Relaxed structures: CaPS3

In a sheet of CaPS3, one P atom in 6 was replaced by C, Ge or Se. All runs used one cell of 30 atoms, in which the atoms and the in-plane lattice relaxed.

A sheet of CaPS3, relaxed in HSE06 (VASP):
30
Lattice="9.8387 -5.6846 0 0.0036 11.3629 0 0 0 16.4041" pbc="T T F"
S 9.169 -4.523 6.526
S 6.261 -2.843 6.526
S 2.609 -1.162 6.526
S 9.17 -1.164 6.526
S 5.89 1.16 6.526
S 2.982 2.84 6.526
S 9.543 2.838 6.526
S 5.891 4.518 6.526
S 2.612 6.842 6.526
P 8.2 -2.843 7.1
P 4.921 2.839 7.1
P 1.643 8.522 7.1
Ca 4.92 -0.948 8.202
Ca 1.64 0.946 8.202
Ca 8.201 0.944 8.202
Ca 1.642 4.734 8.202
Ca 8.202 4.732 8.202
Ca 4.922 6.627 8.202
P 8.2 -2.843 9.304
P 4.921 2.839 9.304
P 1.643 8.522 9.304
S 7.231 -1.164 9.878
S 3.951 1.16 9.878
S 0.3 2.841 9.878
S 6.86 2.839 9.878
S 3.952 4.519 9.878
S 0.673 6.843 9.878
S 7.233 6.841 9.878
S 3.582 8.521 9.878
S 0.674 10.201 9.878

A sheet of CaPS3, relaxed in PBEsol (GPAW):
30
Lattice="9.7324 -5.6231 0 0.0036 11.2401 0 0 0 16.4041" pbc="T T F"
S 9.088 -4.507 6.515
S 6.155 -2.812 6.515
S 2.6 -1.117 6.515
S 9.089 -1.119 6.515
S 5.845 1.114 6.515
S 2.912 2.809 6.515
S 9.401 2.807 6.515
S 5.847 4.502 6.515
S 2.603 6.735 6.515
P 8.111 -2.813 7.094
P 4.868 2.808 7.094
P 1.625 8.43 7.094
Ca 4.867 -0.938 8.202
Ca 1.623 0.936 8.202
Ca 8.112 0.934 8.202
Ca 1.624 4.683 8.202
Ca 8.113 4.681 8.202
Ca 4.869 6.555 8.202
P 8.111 -2.813 9.31
P 4.868 2.808 9.31
P 1.625 8.43 9.31
S 7.133 -1.118 9.889
S 3.889 1.115 9.889
S 0.335 2.81 9.889
S 6.824 2.808 9.889
S 3.89 4.503 9.889
S 0.646 6.736 9.889
S 7.136 6.734 9.889
S 3.581 8.429 9.889
S 0.648 10.124 9.889

A sheet of CaPS3, relaxed in r2SCAN (VASP):
30
Lattice="9.8344 -5.6821 0 0.0036 11.3579 0 0 0 16.4041" pbc="T T F"
S 9.168 -4.527 6.522
S 6.251 -2.841 6.522
S 2.612 -1.156 6.522
S 9.169 -1.158 6.522
S 5.891 1.153 6.522
S 2.974 2.839 6.522
S 9.531 2.836 6.522
S 5.892 4.522 6.522
S 2.614 6.833 6.522
P 8.196 -2.842 7.095
P 4.919 2.838 7.095
P 1.642 8.518 7.095
Ca 4.918 -0.948 8.202
Ca 1.64 0.946 8.202
Ca 8.197 0.944 8.202
Ca 1.641 4.732 8.202
Ca 8.198 4.73 8.202
Ca 4.92 6.624 8.202
P 8.196 -2.842 9.309
P 4.919 2.838 9.309
P 1.642 8.518 9.309
S 7.224 -1.157 9.882
S 3.946 1.154 9.882
S 0.307 2.839 9.882
S 6.864 2.837 9.882
S 3.947 4.523 9.882
S 0.669 6.834 9.882
S 7.227 6.832 9.882
S 3.587 8.517 9.882
S 0.67 10.203 9.882

C substituting for P in a sheet of CaPS3, 1 in 6, spin-polarized, relaxed in HSE06 (VASP) (doubtful: the cell's symmetry or starting geometry may have kept it from a lower structure):
30
Lattice="9.8115 -5.6688 0 0.0036 11.3314 0 0 0 16.4041" pbc="T T F"
S 2.604 -1.156 6.536
S 5.875 1.154 6.529
S 2.971 2.832 6.529
S 9.512 2.83 6.536
S 5.876 4.508 6.529
S 2.606 6.82 6.536
S 9.134 -4.495 6.594
S 6.261 -2.835 6.594
S 9.135 -1.176 6.594
P 4.908 2.831 7.106
P 1.638 8.498 7.114
P 8.177 -2.835 7.261
Ca 4.914 -0.949 8.201
Ca 1.629 0.949 8.201
Ca 8.177 0.933 8.201
Ca 1.63 4.715 8.201
Ca 8.178 4.727 8.201
Ca 4.917 6.612 8.201
C 8.177 -2.835 9.119
P 4.908 2.831 9.312
P 1.638 8.498 9.319
S 7.34 -1.384 9.764
S 0.041 2.833 9.764
S 7.342 7.045 9.764
S 3.938 1.153 9.89
S 6.846 2.831 9.89
S 3.939 4.51 9.89
S 0.668 6.818 9.894
S 3.578 8.497 9.894
S 0.669 10.178 9.894

C substituting for P in a sheet of CaPS3, 1 in 6, spin-polarized, relaxed in PBEsol (GPAW) (doubtful: the cell's symmetry or starting geometry may have kept it from a lower structure):
30
Lattice="9.7042 -5.6068 0 0.0036 11.2075 0 0 0 16.4041" pbc="T T F"
S 2.594 -1.11 6.529
S 5.83 1.108 6.517
S 2.9 2.801 6.517
S 9.37 2.799 6.529
S 5.831 4.492 6.517
S 2.597 6.713 6.529
S 9.053 -4.478 6.58
S 6.156 -2.804 6.58
S 9.054 -1.132 6.58
P 4.854 2.8 7.098
P 1.62 8.405 7.112
P 8.087 -2.804 7.256
Ca 4.862 -0.939 8.204
Ca 1.611 0.94 8.204
Ca 8.087 0.922 8.204
Ca 1.612 4.663 8.204
Ca 8.088 4.677 8.204
Ca 4.865 6.539 8.204
C 8.087 -2.804 9.125
P 4.854 2.8 9.317
P 1.62 8.405 9.332
S 7.241 -1.338 9.758
S 0.076 2.802 9.758
S 7.244 6.937 9.758
S 3.876 1.108 9.902
S 6.809 2.8 9.902
S 3.877 4.494 9.902
S 0.641 6.711 9.912
S 3.577 8.405 9.912
S 0.642 10.1 9.912

C substituting for P in a sheet of CaPS3, 1 in 6, spin-polarized, relaxed in r2SCAN (VASP) (doubtful: the cell's symmetry or starting geometry may have kept it from a lower structure):
30
Lattice="9.8066 -5.666 0 0.0036 11.3258 0 0 0 16.4041" pbc="T T F"
S 2.606 -1.15 6.535
S 5.876 1.147 6.525
S 2.963 2.83 6.525
S 9.501 2.828 6.535
S 5.877 4.512 6.525
S 2.608 6.811 6.535
S 9.134 -4.499 6.588
S 6.25 -2.833 6.588
S 9.135 -1.169 6.588
P 4.905 2.83 7.1
P 1.637 8.494 7.111
P 8.173 -2.834 7.251
Ca 4.913 -0.948 8.203
Ca 1.629 0.95 8.203
Ca 8.172 0.932 8.203
Ca 1.63 4.712 8.203
Ca 8.173 4.725 8.203
Ca 4.915 6.608 8.203
C 8.173 -2.834 9.121
P 4.905 2.83 9.317
P 1.637 8.494 9.328
S 7.327 -1.367 9.762
S 0.06 2.831 9.762
S 7.329 7.025 9.762
S 3.933 1.147 9.895
S 6.849 2.829 9.895
S 3.934 4.514 9.895
S 0.664 6.809 9.902
S 3.583 8.493 9.902
S 0.665 10.179 9.902

Ge substituting for P in a sheet of CaPS3, 1 in 6, spin-polarized, relaxed in HSE06 (VASP) (doubtful: the cell's symmetry or starting geometry may have kept it from a lower structure):
30
Lattice="9.8793 -5.708 0 0.0036 11.4097 0 0 0 16.4041" pbc="T T F"
S 9.208 -4.544 6.478
S 6.284 -2.854 6.478
S 2.618 -1.171 6.522
S 9.209 -1.167 6.478
S 5.911 1.17 6.522
S 9.587 2.849 6.522
S 3.001 2.851 6.522
S 5.912 4.531 6.522
S 2.62 6.874 6.522
P 8.233 -2.855 6.957
P 4.941 2.851 7.095
P 1.65 8.557 7.091
Ca 4.935 -0.935 8.217
Ca 1.665 0.954 8.217
Ca 8.222 0.962 8.217
Ca 1.666 4.75 8.217
Ca 8.223 4.738 8.217
Ca 4.937 6.637 8.217
P 4.941 2.851 9.298
P 1.65 8.557 9.292
Ge 8.233 -2.855 9.551
S 7.172 -1.016 9.898
S 3.972 1.173 9.874
S 0.477 2.852 9.898
S 6.879 2.85 9.874
S 3.973 4.529 9.874
S 7.175 6.716 9.898
S 0.679 6.876 9.863
S 3.59 8.556 9.863
S 0.68 10.238 9.863

Ge substituting for P in a sheet of CaPS3, 1 in 6, spin-polarized, relaxed in PBEsol (GPAW) (doubtful: the cell's symmetry or starting geometry may have kept it from a lower structure):
30
Lattice="9.7727 -5.6464 0 0.0036 11.2866 0 0 0 16.4041" pbc="T T F"
S 9.127 -4.527 6.483
S 6.179 -2.824 6.483
S 2.608 -1.126 6.509
S 9.128 -1.123 6.483
S 5.866 1.125 6.509
S 2.931 2.821 6.509
S 9.445 2.819 6.509
S 5.867 4.515 6.509
S 2.611 6.767 6.509
P 8.145 -2.824 6.994
P 4.888 2.82 7.086
P 1.632 8.464 7.083
Ca 4.882 -0.927 8.213
Ca 1.645 0.943 8.213
Ca 8.135 0.95 8.213
Ca 1.647 4.699 8.213
Ca 8.136 4.688 8.213
Ca 4.884 6.567 8.213
P 4.888 2.82 9.304
P 1.632 8.464 9.297
Ge 8.145 -2.824 9.528
S 7.075 -0.97 9.909
S 3.91 1.128 9.882
S 0.513 2.821 9.909
S 6.843 2.819 9.882
S 3.911 4.513 9.882
S 7.077 6.609 9.909
S 0.652 6.769 9.873
S 3.59 8.464 9.873
S 0.653 10.16 9.873

Ge substituting for P in a sheet of CaPS3, 1 in 6, spin-polarized, relaxed in r2SCAN (VASP) (doubtful: the cell's symmetry or starting geometry may have kept it from a lower structure):
30
Lattice="9.8739 -5.7049 0 0.0036 11.4035 0 0 0 16.4041" pbc="T T F"
S 9.206 -4.547 6.48
S 6.274 -2.853 6.48
S 2.62 -1.164 6.517
S 9.207 -1.161 6.48
S 5.911 1.163 6.517
S 2.992 2.85 6.517
S 9.574 2.848 6.517
S 5.913 4.535 6.517
S 2.622 6.865 6.517
P 8.229 -2.853 6.964
P 4.939 2.849 7.088
P 1.649 8.552 7.084
Ca 4.932 -0.935 8.216
Ca 1.663 0.953 8.216
Ca 8.218 0.961 8.216
Ca 1.664 4.747 8.216
Ca 8.22 4.736 8.216
Ca 4.935 6.634 8.216
P 4.939 2.849 9.302
P 1.649 8.552 9.296
Ge 8.229 -2.853 9.547
S 7.165 -1.01 9.906
S 3.967 1.167 9.875
S 6.882 2.849 9.875
S 0.484 2.851 9.906
S 3.968 4.533 9.875
S 7.168 6.707 9.906
S 0.675 6.867 9.866
S 3.595 8.551 9.866
S 0.676 10.238 9.866

Se substituting for P in a sheet of CaPS3, 1 in 6, spin-polarized, relaxed in HSE06 (VASP) (doubtful: the cell's symmetry or starting geometry may have kept it from a lower structure):
30
Lattice="9.9302 -5.7374 0 0.0036 11.4685 0 0 0 16.4041" pbc="T T F"
S 2.626 -1.185 6.489
S 5.937 1.185 6.499
S 3.027 2.866 6.499
S 9.646 2.864 6.489
S 5.938 4.546 6.499
S 2.629 6.918 6.489
S 9.239 -4.54 6.615
S 6.348 -2.869 6.615
S 9.24 -1.201 6.615
P 4.967 2.866 7.068
P 1.658 8.601 7.062
P 8.276 -2.87 7.166
Ca 4.939 -0.926 8.187
Ca 1.697 0.947 8.187
Ca 8.263 0.993 8.187
Ca 8.264 4.736 8.187
Ca 1.698 4.786 8.187
Ca 4.941 6.657 8.187
P 4.967 2.866 9.273
P 1.658 8.601 9.262
Se 8.276 -2.87 9.574
S 0.687 6.92 9.829
S 3.6 8.6 9.829
S 0.688 10.283 9.829
S 7.155 -0.928 9.891
S 3.998 1.188 9.856
S 0.587 2.867 9.891
S 6.904 2.865 9.856
S 3.999 4.544 9.856
S 7.158 6.658 9.891

Se substituting for P in a sheet of CaPS3, 1 in 6, spin-polarized, relaxed in PBEsol (GPAW) (doubtful: the cell's symmetry or starting geometry may have kept it from a lower structure):
30
Lattice="9.8137 -5.6701 0 0.0036 11.3339 0 0 0 16.4041" pbc="T T F"
S 2.615 -1.138 6.48
S 5.887 1.137 6.493
S 2.952 2.833 6.493
S 9.493 2.83 6.48
S 5.888 4.526 6.493
S 2.618 6.803 6.48
S 9.152 -4.523 6.586
S 6.232 -2.835 6.586
S 9.153 -1.15 6.586
P 8.179 -2.836 7.14
P 4.909 2.832 7.067
P 1.639 8.5 7.058
Ca 4.882 -0.918 8.187
Ca 1.673 0.936 8.187
Ca 8.168 0.978 8.187
Ca 1.674 4.73 8.187
Ca 8.169 4.684 8.187
Ca 4.885 6.582 8.187
P 4.909 2.832 9.285
P 1.639 8.5 9.271
Se 8.179 -2.836 9.574
S 0.659 6.804 9.844
S 3.597 8.499 9.844
S 0.66 10.196 9.844
S 7.052 -0.883 9.905
S 3.931 1.14 9.872
S 0.619 2.833 9.905
S 6.863 2.831 9.872
S 3.932 4.525 9.872
S 7.055 6.546 9.905

Se substituting for P in a sheet of CaPS3, 1 in 6, spin-polarized, relaxed in r2SCAN (VASP) (doubtful: the cell's symmetry or starting geometry may have kept it from a lower structure):
30
Lattice="9.9232 -5.7333 0 0.0036 11.4604 0 0 0 16.4041" pbc="T T F"
S 2.628 -1.178 6.487
S 5.936 1.177 6.498
S 3.017 2.864 6.498
S 9.631 2.862 6.487
S 5.937 4.549 6.498
S 2.631 6.907 6.487
S 9.237 -4.545 6.599
S 6.334 -2.867 6.599
S 9.239 -1.191 6.599
P 8.27 -2.868 7.136
P 4.963 2.864 7.065
P 1.657 8.595 7.058
Ca 4.936 -0.926 8.188
Ca 1.694 0.947 8.188
Ca 8.258 0.99 8.188
Ca 8.259 4.735 8.188
Ca 1.695 4.782 8.188
Ca 4.938 6.653 8.188
P 4.963 2.864 9.28
P 1.657 8.595 9.269
Se 8.27 -2.868 9.58
S 0.683 6.909 9.835
S 3.604 8.594 9.835
S 0.684 10.282 9.835
S 7.144 -0.916 9.902
S 3.991 1.181 9.86
S 0.6 2.865 9.902
S 6.907 2.863 9.86
S 3.992 4.547 9.86
S 7.146 6.642 9.902
